Crystal record: YIn2AlN4 (Pmm2)

YIn2AlN4 was derived from ScIn2AlN4 (Pmmm; itself made from ScN by substitution) by rearranging the Sc and In atoms into a pattern of space group Pmm2, then replacing Sc by Y.

How was it computed?
The DFT code relaxed the cell in PBE, with the DFT code's soft PAW datasets, plane waves to 420 eV, Gaussian smearing of 0.1 eV. That geometry also served for the hybrid HSE06. A copy was also relaxed with the machine-learned potential PET-OMat-S.

Computing times, on virtual CPUs of a shared Intel Xeon (Granite Rapids) server
Method | k-points | One run
PBE | 11×8×6 | 3.4 min on 1 CPU
HSE06 | 6×4×3 | 3.7 min on 1 CPU
PET-OMat-S | n/a | under 1 s on 1 CPU
One run is the wall time to compute the 8-atom cell from scratch, at fixed geometry with those k-points, plus any analysis of its bands, orbitals and charges, which differs between methods.

A machine-learned potential finds that this structure, once disturbed, distorts and gains at least 19 meV per atom. The HSE06 k-mesh misses a band edge, which was reached by a step of 0.10 eV along the PBE bands.

Where are the atoms?
The crystal is orthorhombic (Pmm2). Its primitive cell in JSON:
{"lattice_angstrom": [[-3.2673, 0.0, 0.0], [0.0, 4.6844, 0.0], [0.0, 0.0, -6.5384]], "species": ["N", "N", "N", "N", "Al", "In", "In", "Y"], "fractional": [[0.0, 0.5, 0.0042], [0.5, 0.0, 0.7907], [0.0, 0.5, 0.4924], [0.5, 0.0, 0.2258], [0.0, 0.0, 0.9984], [0.0, 0.0, 0.4914], [0.5, 0.5, 0.2403], [0.5, 0.5, 0.7568]]}

Y has 6 N at 2.30 to 2.38 Å; Al has 6 N at 2.12 to 2.34 Å; In has 6 N at 2.25 to 2.55 Å.

What does the calculation predict?
Method | Band gap (eV) | Formation energy (eV/atom) | Volume per atom (Å³)
PBE | 0.12 | −0.385 | 12.51
HSE06 | 1.14 | n/a | n/a
PET-OMat-S | n/a | −0.474 | 12.49

What is known of its stability?
At 0 K, PET-OMat-S finds it unstable, with imaginary vibration at the zone centre (down to 256i cm⁻¹).